Relaxed structures: Bi2S3O12

In Bi2S3O12, one Bi atom in 4 was replaced by Ti, Ge or As. All runs used one cell of 34 atoms, in which the atoms and the lattice relaxed.

Bi2S3O12 (C2/c), relaxed in r2SCAN:
{"group": "C2/c", "cell": {"a": 17.424, "b": 6.808, "c": 8.348, "beta": 101.53}, "sites": [["Bi", "8f", 0.1498, 0.1049, 0.0523], ["O", "8f", 0.0214, 0.191, 0.8994], ["O", "8f", 0.0694, 0.0554, 0.244], ["O", "8f", 0.1425, 0.4091, 0.1658], ["O", "8f", 0.1517, 0.2544, 0.5844], ["O", "8f", 0.1983, 0.3521, 0.8697], ["O", "8f", 0.2285, 0.056, 0.3264], ["S", "4e", 0, 0.0709, 0.75], ["S", "8f", 0.1891, 0.4088, 0.6935]]}

Ti substituting for Bi in Bi2S3O12 (C2/c), 1 in 4, spin-polarized, relaxed in r2SCAN (doubtful: the result may have an error that comes from the set-up or the analysis):
34
Lattice="-0.1071 6.6838 0.1583 -1.7938 0.2446 8.4401 8.5293 3.1912 -0.1129" pbc="T T T"
O 2.41 5.414 0.818
Ti 2.265 7.596 0.828
O 2.197 3.013 0.968
O 7.629 8.915 1.085
O 4.338 7.743 1.15
O 4.374 4.029 1.309
S 2.898 4.199 1.489
O 0.77 0.709 1.877
O 6.974 4.112 2.248
S 7.959 9.817 2.204
S 4.467 7.446 2.633
O 5.35 6.281 2.785
O 2.722 4.305 2.977
O 3.061 7.207 2.99
O 5.071 8.563 3.343
O -0.377 5.813 3.53
Bi 5.172 4.215 3.658
O 1.515 1.452 4.901
Bi 1.481 5.797 4.925
O 7.089 4.464 5.214
O 4.221 5.859 5.342
O 0.857 3.649 5.594
O 3.2 3.03 5.689
S 1.785 2.535 5.848
O -0.254 6.048 6.313
S -1.231 0.333 6.437
O 5.942 9.427 6.665
S 4.006 6.012 6.807
O 2.539 5.879 7.03
O 1.695 2.057 7.25
O 4.498 7.317 7.252
O 4.74 4.984 7.563
O -0.876 1.066 7.677
Bi 4.197 2.75 7.853

Ti substituting for Bi in Bi2S3O12 (C2/c), 1 in 4, spin-polarized, relaxed in PBEsol (doubtful: the result may have an error that comes from the set-up or the analysis):
34
Lattice="-0.109 6.6872 0.1398 -1.8074 0.2207 8.4836 8.5201 3.1911 -0.1383" pbc="T T T"
O 2.414 5.414 0.8
Ti 2.244 7.59 0.828
O 2.197 3 0.967
O 4.312 7.753 1.12
O 7.557 8.93 1.072
O 4.392 4.018 1.291
S 2.908 4.195 1.475
O 0.758 0.716 1.872
S 7.929 9.832 2.187
O 6.972 4.153 2.285
S 4.44 7.453 2.612
O 5.327 6.284 2.771
O 2.741 4.312 2.978
O 3.018 7.214 2.958
O 5.043 8.573 3.335
O -0.372 5.811 3.533
Bi 5.136 4.214 3.663
O 1.503 1.435 4.905
Bi 1.492 5.798 4.912
O 7.024 4.419 5.25
O 4.175 5.846 5.323
O 0.867 3.651 5.56
O 3.224 3.013 5.668
S 1.795 2.534 5.84
O -0.246 6.014 6.32
S -1.236 0.279 6.491
O 5.952 9.343 6.727
S 3.978 5.98 6.806
O 2.505 5.85 7.038
O 1.71 2.086 7.261
O 4.487 7.282 7.265
O 4.722 4.937 7.544
O -0.852 1.037 7.727
Bi 4.147 2.716 7.862

Ti substituting for Bi in Bi2S3O12 (C2/c), 1 in 4, spin-polarized, relaxed in HSE06 (doubtful: the result may have an error that comes from the set-up or the analysis):
34
Lattice="-0.1112 6.7598 0.0393 -1.9908 0.0858 8.8328 8.6104 3.2314 -0.3613" pbc="T T T"
O 2.283 5.393 0.811
Ti 2.156 7.611 0.835
O 7.441 9.143 0.935
O 2.175 2.989 0.997
O 4.328 7.824 0.954
O 4.304 4.11 1.292
S 2.823 4.211 1.478
O 0.579 0.813 1.887
S 8.017 3.273 1.959
O 6.976 4.266 2.296
S 4.423 7.584 2.424
O 5.251 6.418 2.716
O 2.992 7.36 2.765
O 2.673 4.339 2.962
O 4.982 8.721 3.138
Bi 5.082 4.28 3.505
O -0.395 5.98 3.532
Bi 1.377 5.782 5.004
O 1.455 1.319 5.075
O 6.903 4.215 5.419
O 4.074 5.791 5.394
O 0.944 3.585 5.497
O 3.259 2.84 5.667
S 1.821 2.477 5.889
O -0.366 5.878 6.387
S -1.419 6.807 6.846
S 3.894 5.873 6.859
O 6.062 9.21 6.93
O 2.431 5.811 7.1
O 1.715 2.184 7.324
O 4.451 7.126 7.375
O 4.578 4.779 7.556
Bi 4.121 2.522 7.894
O -0.748 0.792 7.981

Ge substituting for Bi in Bi2S3O12 (C2/c), 1 in 4, spin-polarized, relaxed in r2SCAN (doubtful: the result may have an error that comes from the set-up or the analysis):
34
Lattice="-0.0533 6.7743 -0.0538 -1.7946 -0.0515 8.2338 8.6296 3.3191 -0.179" pbc="T T T"
O 2.412 5.023 0.61
O 8.078 8.895 0.558
Ge 2.09 0.957 0.791
O 5.271 7.723 0.916
O 1.921 2.759 1.226
O 4.261 3.536 1.279
S 2.847 3.955 1.456
S 8.116 9.661 1.801
O 6.962 3.726 1.948
O 0.765 0.495 2.029
O 3.283 7.325 2.251
S 4.814 7.365 2.257
O 5.312 6.015 2.562
O 2.763 4.283 2.92
O -0.345 5.504 3.169
O 5.21 8.32 3.287
Bi 5.134 4.008 3.657
Bi 1.54 5.959 4.598
O 1.607 1.582 4.681
O 7.207 4.653 4.948
O 4.139 5.693 5.034
O 1.143 3.839 5.329
O 3.448 3.003 5.4
S 1.993 2.661 5.588
O -0.19 6.249 6.017
O 6.088 2.921 6.113
S -1.287 0.387 6.242
S 3.995 6.068 6.489
O 2.522 6.196 6.683
O 4.671 7.366 6.663
O 1.897 2.263 7.012
O 4.562 5.064 7.372
O -1.09 1.121 7.543
Bi 4.26 2.59 7.692

Ge substituting for Bi in Bi2S3O12 (C2/c), 1 in 4, spin-polarized, relaxed in PBEsol (doubtful: the result may have an error that comes from the set-up or the analysis):
34
Lattice="-0.0437 6.7684 -0.0431 -1.81 -0.0413 8.2205 8.6387 3.3281 -0.1888" pbc="T T T"
O 8.116 8.914 0.518
O 2.427 5.068 0.61
Ge 2.111 0.952 0.777
O 5.288 7.736 0.929
O 1.922 2.79 1.201
O 4.279 3.56 1.288
S 2.854 3.98 1.456
S 8.139 9.661 1.785
O 6.946 3.706 1.928
O 0.753 0.525 2.034
O 3.3 7.338 2.285
S 4.84 7.374 2.281
O 5.349 6.023 2.586
O 2.761 4.301 2.931
O -0.315 5.471 3.152
O 5.242 8.334 3.32
Bi 5.135 3.992 3.665
Bi 1.564 5.958 4.575
O 1.578 1.581 4.68
O 7.207 4.661 4.877
O 4.099 5.691 5.03
O 1.141 3.852 5.329
O 3.454 2.99 5.39
S 1.988 2.662 5.586
O -0.212 6.213 5.984
O 6.051 2.951 6.056
S -1.303 0.384 6.195
S 3.97 6.075 6.497
O 2.491 6.221 6.692
O 4.676 7.363 6.67
O 1.899 2.27 7.023
O 4.534 5.057 7.382
O -1.096 1.134 7.493
Bi 4.247 2.616 7.686
